Computed properties of Zr2As2O (C2/m)

This crystal was built from Zr2N2O (C2/m) by replacing N by As.

How was it computed?
Our DFT code relaxed the cell in r2SCAN, with our DFT code's soft PAW datasets, plane waves to 500 eV, Gaussian smearing of 0.1 eV. A copy was also relaxed with PBEsol (our DFT code) and the machine-learned potential MACE-MPA-0.

Computing times, on virtual CPUs of a shared AMD EPYC server
Method | k-points | One run
r2SCAN (our DFT code) | 8×8×5 | 1.9 min on 1 CPU
r2SCAN (VASP) | 8×8×5 | not given
PBEsol (our DFT code) | 8×8×5 | 56 s on 1 CPU
LAK (VASP) | 8×8×5 | not given
MS0 (VASP) | 8×8×5 | not given
HISS (our DFT code) | 4×4×3 | 61 s on 2 CPUs
HSE06 (our DFT code) | 8×8×5 | 51 s on 12 CPUs
MACE-MPA-0 | n/a | under 1 s on 1 CPU
One run is the wall time to compute the 10-atom cell from scratch, at fixed geometry with those k-points, plus any analysis of its bands, orbitals and charges, which differs between methods.

The cell's proportions changed by 25% as it relaxed. The density of states is a broadened average over interpolated bands, and can be 20% or more from the value at the Fermi level itself.

Where are the atoms?
The crystal is monoclinic (C2/m). Its primitive cell in POSCAR format:
Zr2As2O
1.0
5.8948 -2.6952 -0.0952
5.8948 2.6952 -0.0952
-3.4091 0 6.3546
As O Zr
4 2 4
Direct
0.1881 0.1881 0.1238
0.8119 0.8119 0.8762
0.4683 0.4683 0.7088
0.5317 0.5317 0.2912
0.1267 0.1267 0.626
0.8733 0.8733 0.374
0.0279 0.0279 0.2994
0.9721 0.9721 0.7006
0.3142 0.3142 0.8867
0.6858 0.6858 0.1133

What does the calculation predict?
Property | Method and value
Formation energy (eV/atom) | r2SCAN gives −1.780, PBEsol gives −1.592, MACE-MPA-0 gives −1.558
Volume per atom (Å³) | r2SCAN gives 20.02, PBEsol gives 19.08, MACE-MPA-0 gives 20.17
Bulk modulus (GPa) | PBEsol gives 83, MACE-MPA-0 gives 64
Density of states at E_F (states/eV per atom) | r2SCAN gives 0.16, PBEsol gives 0.20
Shear modulus (GPa) | PBEsol gives 51, MACE-MPA-0 gives 37

It has no band gap in r2SCAN, and the states at the Fermi level are mainly Zr d and As p. It has none in HSE06 either.

What is known of its stability?
At 0 K, PBEsol finds no imaginary vibration at the zone centre.